Crystal record: Pb3Hg3SeTe4S (Cm)

This crystal was modelled from Pb3Cd3SeTe5 (Cm; itself made from PbTe by substitution) by replacing Cd by Hg, then replacing 20% of the Te by S in an ordered pattern.

Structure relaxed by r2SCAN in the program VASP. Also run on that structure: the hybrid HSE06 (VASP).

Computing times, on virtual CPUs of a shared Intel Xeon server
Method | k-points | One run
r2SCAN (VASP) | 6×3×6 | 4.8 min on 8 CPUs
MS0 (VASP) | 6×3×6 | 6.6 min on 4 CPUs
HSE06 (VASP) | 3×2×3 | 7 min on 16 CPUs
One run is the wall time to compute the 12-atom cell from scratch, at fixed geometry with those k-points, plus any analysis of its bands, orbitals and charges, which differs between methods.

Spin-orbit coupling is left out of the properties listed below, though the crystal holds Hg, Pb and Te. The formation energy's elemental references include the S8 molecule.

{"space_group": "Cm (No. 8)", "abc_angstrom": [16.252, 4.567, 11.413], "angles": [90, 103.03, 90], "sites": [["Se", "2a", 0.299, 0, 0.1733], ["Hg", "2a", 0.7941, 0, 0.295], ["Hg", "2a", 0.867, 0, 0.9165], ["Hg", "2a", 0.1378, 0, 0.0032], ["S", "2a", 0.0033, 0, 0.0846], ["Te", "2a", 0.9621, 0, 0.4515], ["Te", "2a", 0.3759, 0, 0.762], ["Te", "2a", 0.6782, 0, 0.4424], ["Te", "2a", 0.6862, 0, 0.8881], ["Pb", "2a", 0.1918, 0, 0.6216], ["Pb", "2a", 0.5166, 0, 0.6274], ["Pb", "2a", 0.488, 0, 0.2346]]}

Band gap (eV): r2SCAN gives 0.62, HSE06 gives 0.88
Formation energy (eV/atom): r2SCAN gives −0.260
Volume per atom (Å³): r2SCAN gives 34.39
Harmonic-mean electron mass (m_e): r2SCAN gives 0.249

In r2SCAN the gap is indirect; the valence edge is mainly Te p and Se p.

At 0 K, the machine-learned potential PET-OMAD-S finds no imaginary vibration in a supercell of 48 atoms. Its r2SCAN energy of mixing from Pb3Hg3SeTe5 and Pb3Hg3SeS5 in the Cm structure is +22 meV/atom.